MgCd3S2Se2 (Amm2)

MgCd3S2Se2 was built from MgZn3S2Se2 (Amm2; itself made from ZnS by substitution) by replacing Zn by Cd.

How was it computed?
The geometry is from PBEsol (VASP, 450 eV cutoff) under symmetry constraints. Single-point runs followed with the hybrid HSE06@PBE (GPAW). Values from the machine-learned potential SevenNet-0 follow a separate relaxation.

Computing times, on virtual CPUs of a shared server
Method | k-points | One run
PBEsol (VASP) | 6×4×4 | not given
r2SCAN (VASP) | 6×4×4 | not given
HSE06@PBE (GPAW) | 4×2×2 | 94 s on 2 CPUs
SevenNet-0 | n/a | under 1 s on 1 CPU
One run is the wall time to compute the 8-atom cell from scratch, at fixed geometry with those k-points, plus any analysis of its bands, orbitals and charges, which differs between methods.

The formation energy's elemental references include the S8 molecule.

Where are the atoms?
{"space_group": "Amm2 (No. 38)", "abc_angstrom": [4.195, 8.367, 11.809], "angles": [90, 90, 90], "sites": [["Mg", "2a", 0, 0, 0.4936], ["S", "4d", 0, 0.2451, 0.3776], ["Cd", "2a", 0, 0, 0.9936], ["Cd", "4e", 0.5, 0.2526, 0.2563], ["Se", "2b", 0.5, 0, 0.6196], ["Se", "2b", 0.5, 0, 0.1255]]}

What does the calculation predict?
Property | Method and value
Band gap (eV) | PBEsol gives 1.08, HSE06@PBE gives 2.05
Formation energy (eV/atom) | PBEsol gives −0.762, SevenNet-0 gives −0.804
Volume per atom (Å³) | PBEsol gives 25.91, SevenNet-0 gives 27.27
Bulk modulus (GPa) | SevenNet-0 gives 46
Harmonic-mean electron mass (m_e) | PBEsol gives 0.117
Harmonic-mean hole mass (m_e) | PBEsol gives 0.28

In PBEsol the gap is direct; the valence edge is mainly Se p and S p; the conduction edge is mainly Cd s and S s.

What is known of its stability?
At 0 K, SevenNet-0 finds no imaginary vibration in a supercell of 16 atoms.